Relaxed structures: BaAl2Ge2

Films of BaAl2Ge2 with (101) faces were cut to different thicknesses. Each has the bulk's composition, and bare surfaces. The in-plane lattice was held at the bulk's, and all atoms relaxed.

The (101) surface of BaAl2Ge2 (I4/mmm), 4.0 Å film, relaxed in PBEsol (GPAW):
5
Lattice="4.2481 0 0 -2.1241 6.6503 0 0 0 15.9798" pbc="T T F"
Ge 2.124 0.706 6.57
Al 0 2.011 7.12
Ba 2.124 5.293 7.99
Al 2.124 1.925 8.86
Ge 0 3.23 9.41

The (101) surface of BaAl2Ge2 (I4/mmm), 8.1 Å film, relaxed in PBEsol (GPAW):
10
Lattice="4.2481 0 0 -2.1241 6.6503 0 0 0 20.0056" pbc="T T F"
Ge 2.124 1.236 6.596
Al 0 2.337 7.3
Ba 2.124 5.353 7.772
Al 2.124 1.756 9.146
Ge 0 3.267 9.734
Ge 0 5.962 10.272
Al 0 0.822 10.859
Ba 2.124 3.875 12.233
Al 2.124 0.242 12.706
Ge 0 1.342 13.41

The (101) surface of BaAl2Ge2 (I4/mmm), 12.1 Å film, relaxed in PBEsol (GPAW):
15
Lattice="4.2481 0 0 -2.1241 6.6503 0 0 0 24.0314" pbc="T T F"
Ge 2.124 1.036 6.531
Al 0 2.174 7.191
Ba 2.124 5.302 7.889
Al 2.124 1.702 9.049
Ge 0 3.196 9.564
Ge 0 6.171 10.507
Al 0 0.983 10.988
Ba 2.124 3.936 12.016
Al 2.124 0.237 13.043
Ge 0 1.7 13.524
Ge 0 4.675 14.467
Al 2.124 6.169 14.983
Ba 2.124 2.569 16.143
Al 0 5.697 16.841
Ge 0 0.185 17.501

The (101) surface of BaAl2Ge2 (I4/mmm), 16.1 Å film, relaxed in PBEsol (GPAW):
20
Lattice="4.2481 0 0 -2.1241 6.6503 0 0 0 28.0573" pbc="T T F"
Ge 2.124 1.148 6.594
Al 0 2.277 7.262
Ba 2.124 5.348 7.89
Al 2.124 1.747 9.121
Ge 0 3.242 9.669
Ge 0 6.103 10.452
Al 0 0.912 10.951
Ba 2.124 3.94 12.113
Al 2.124 0.226 12.98
Ge 0 1.655 13.433
Ge 0 4.859 14.624
Al 2.124 6.288 15.077
Ba 2.124 2.574 15.944
Al 0 5.602 17.106
Ge 0 0.411 17.606
Ge 0 3.272 18.388
Al 2.124 4.767 18.936
Ba 2.124 1.166 20.167
Al 0 4.237 20.796
Ge 2.124 5.366 21.463
